Relaxed structures: BN

One point defect at a time was put into strained BN: B vacancy; Li interstitial. The perfect cell has 48 atoms. Its lattice was held, and the atoms relaxed.

BN (P63mc), under +1.5% of biaxial strain in the (0001) plane, relaxed in PBE (Quantum ESPRESSO):
{"group": "P6_3mc", "cell": {"a": 2.594, "c": 4.217}, "sites": [["B", "2b", "1/3", "2/3", 0.4999], ["N", "2b", "1/3", "2/3", 0.1251]]}

A neutral B vacancy in BN (P63mc), under +1.5% of biaxial strain in the (0001) plane, 48-atom cell, spin-polarized, relaxed in PBE (Quantum ESPRESSO):
{"group": "R3", "cell": {"a": 8.984, "c": 12.651}, "sites": [["B", "3a", 0, 0, 0.1673], ["B", "3a", 0, 0, 0.5012], ["B", "9b", 0.0001, 0.8317, 0.6677], ["B", "9b", 0.0002, 0.834, 0.9988], ["B", "9b", 0.0003, 0.3335, 0.6664], ["B", "9b", 0.0008, 0.5005, 0.5003], ["B", "9b", 0.1657, 0.3334, 0.1666], ["B", "9b", 0.1665, 0.1661, 0.3334], ["B", "9b", 0.1669, 0.3341, 0.5002], ["N", "3a", 0, 0, 0.2917], ["N", "3a", 0, 0, 0.6274], ["N", "3a", 0, 0, 0.9687], ["N", "9b", 0, 0.5, 0.6249], ["N", "9b", 0.0002, 0.3327, 0.7912], ["N", "9b", 0.0008, 0.4998, 0.9579], ["N", "9b", 0.0016, 0.8349, 0.1255], ["N", "9b", 0.1479, 0.6667, 0.4544], ["N", "9b", 0.1659, 0.1644, 0.4585], ["N", "9b", 0.1667, 0.3341, 0.6244]]}

A neutral Li interstitial in BN (P63mc), under +1.5% of biaxial strain in the (0001) plane, 48-atom cell, relaxed in PBE (Quantum ESPRESSO):
{"group": "R3", "cell": {"a": 8.984, "c": 12.651}, "sites": [["B", "9b", 0.0001, 0.1663, 0.6672], ["B", "9b", 0.0003, 0.8212, 0.8308], ["B", "9b", 0.0003, 0.1662, 0.3343], ["B", "9b", 0.0011, 0.8351, 0.1677], ["B", "9b", 0.0013, 0.6653, 0], ["B", "9b", 0.0013, 0.3342, 0.168], ["B", "9b", 0.1609, 0.4938, 0.67], ["B", "9b", 0.1654, 0.1642, 0.501], ["Li", "3a", 0, 0, 0.8949], ["N", "9b", 0.0003, 0.8341, 0.2908], ["N", "9b", 0.0003, 0.8286, 0.9576], ["N", "9b", 0.0007, 0.1667, 0.4579], ["N", "9b", 0.0012, 0.3337, 0.2915], ["N", "9b", 0.0038, 0.6701, 0.1235], ["N", "9b", 0.1657, 0.499, 0.4577], ["N", "9b", 0.1666, 0.4993, 0.7913], ["N", "9b", 0.1667, 0.1661, 0.6246]]}
